Tetragonal BaHfAg2Sb4 from first principles

BaHfAg2Sb4 was derived from BaZrAg2Sb4 (P4mm; itself made from LaAgSb2 by substitution) by replacing Zr by Hf.

Method
The geometry is from LDA (VASP, 450 eV cutoff) under symmetry constraints. Values from the machine-learned potential PET-OMAD-S follow a separate relaxation.

Computing times, on virtual CPUs of a shared server
Method | k-points | One run
LDA (VASP) | 10×10×4 | 4.6 min on 1 CPU
r2SCAN (VASP) | 10×10×4 | 5.8 min on 2 CPUs
PET-OMAD-S | n/a | under 1 s on 1 CPU
One run is the wall time to compute the 8-atom cell from scratch, at fixed geometry with those k-points, plus any analysis of its bands, orbitals and charges, which differs between methods.

The density of states is a broadened average over interpolated bands, and can be 20% or more from the value at the Fermi level itself.

Structure
The crystal is tetragonal, P4mm (No. 99), with a = 4.265 Å, c = 10.814 Å. Its sites are Hf 1b (1/2, 1/2, 0.2556); Ag 2c (0, 1/2, 0.0226); Sb 1a (0, 0, 0.1916), 1b (1/2, 1/2, 0.8612), 2c (0, 1/2, 0.4596); Ba 1a (0, 0, 0.7273).

Stability
At 0 K, PET-OMAD-S finds no imaginary vibration in a supercell of 32 atoms.

Properties
Method | Formation energy (eV/atom) | Volume per atom (Å³) | Bulk modulus (GPa) | Density of states at E_F (states/eV per atom)
LDA | −0.401 | 24.58 | n/a | 0.38
PET-OMAD-S | −0.407 | 25.16 | 60 | n/a

It has no band gap in LDA.